Relaxed structures: PdSn4

A uniaxial stress strained PdSn4 along [001]. Positive strain is tensile. The atoms and the rest of the lattice relaxed, so that the only stress is the imposed one.

PdSn4 (Ccce), -0.5% uniaxial strain along [001], relaxed in r2SCAN (VASP):
{"group": "Ccce", "origin": 2, "cell": {"a": 6.474, "b": 11.629, "c": 6.415}, "sites": [["Pd", "4a", 0, 0.25, 0.25], ["Sn", "16i", 0.1719, 0.1235, 0.9199]]}

PdSn4 (Ccce), -0.5% uniaxial strain along [001], relaxed in PBEsol (VASP):
{"group": "Ccce", "origin": 2, "cell": {"a": 6.438, "b": 11.453, "c": 6.378}, "sites": [["Pd", "4a", 0, 0.25, 0.25], ["Sn", "16i", 0.1684, 0.1238, 0.9197]]}

PdSn4 (Ccce), -0.5% uniaxial strain along [001], relaxed in PBE (CP2K):
{"group": "Ccce", "origin": 2, "cell": {"a": 6.603, "b": 11.838, "c": 6.54}, "sites": [["Pd", "4a", 0, 0.25, 0.25], ["Sn", "16i", 0.1709, 0.1238, 0.9204]]}

PdSn4 (Ccce), -1% uniaxial strain along [001], relaxed in r2SCAN (VASP):
{"group": "Ccce", "origin": 2, "cell": {"a": 6.481, "b": 11.657, "c": 6.383}, "sites": [["Pd", "4a", 0, 0.25, 0.25], ["Sn", "16i", 0.1725, 0.1232, 0.9202]]}

PdSn4 (Ccce), -1% uniaxial strain along [001], relaxed in PBEsol (VASP):
{"group": "Ccce", "origin": 2, "cell": {"a": 6.445, "b": 11.477, "c": 6.346}, "sites": [["Pd", "4a", 0, 0.25, 0.25], ["Sn", "16i", 0.169, 0.1236, 0.9196]]}

PdSn4 (Ccce), -1% uniaxial strain along [001], relaxed in PBE (CP2K):
{"group": "Ccce", "origin": 2, "cell": {"a": 6.611, "b": 11.871, "c": 6.507}, "sites": [["Pd", "4a", 0, 0.25, 0.25], ["Sn", "16i", 0.1716, 0.1235, 0.9205]]}

PdSn4 (Ccce), -1.5% uniaxial strain along [001], relaxed in r2SCAN (VASP):
{"group": "Ccce", "origin": 2, "cell": {"a": 6.487, "b": 11.693, "c": 6.35}, "sites": [["Pd", "4a", 0, 0.25, 0.25], ["Sn", "16i", 0.1733, 0.1228, 0.9204]]}

PdSn4 (Ccce), -1.5% uniaxial strain along [001], relaxed in PBEsol (VASP):
{"group": "Ccce", "origin": 2, "cell": {"a": 6.453, "b": 11.505, "c": 6.314}, "sites": [["Pd", "4a", 0, 0.25, 0.25], ["Sn", "16i", 0.1696, 0.1233, 0.9196]]}

PdSn4 (Ccce), -1.5% uniaxial strain along [001], relaxed in PBE (CP2K):
{"group": "Ccce", "origin": 2, "cell": {"a": 6.619, "b": 11.912, "c": 6.474}, "sites": [["Pd", "4a", 0, 0.25, 0.25], ["Sn", "16i", 0.1724, 0.1232, 0.9207]]}

PdSn4 (Ccce), -1.5% uniaxial strain along [001], other dimensions held, relaxed in r2SCAN (VASP):
{"group": "Ccce", "origin": 2, "cell": {"a": 6.466, "b": 11.607, "c": 6.35}, "sites": [["Pd", "4a", 0, 0.25, 0.25], ["Sn", "16i", 0.1718, 0.1229, 0.9196]]}

PdSn4 (Ccce), -1.5% uniaxial strain along [001], other dimensions held, relaxed in PBEsol (VASP):
{"group": "Ccce", "origin": 2, "cell": {"a": 6.428, "b": 11.436, "c": 6.314}, "sites": [["Pd", "4a", 0, 0.25, 0.25], ["Sn", "16i", 0.1688, 0.1231, 0.9195]]}

PdSn4 (Ccce), -1.5% uniaxial strain along [001], other dimensions held, relaxed in PBE (CP2K):
{"group": "Ccce", "origin": 2, "cell": {"a": 6.595, "b": 11.81, "c": 6.474}, "sites": [["Pd", "4a", 0, 0.25, 0.25], ["Sn", "16i", 0.1711, 0.1231, 0.92]]}
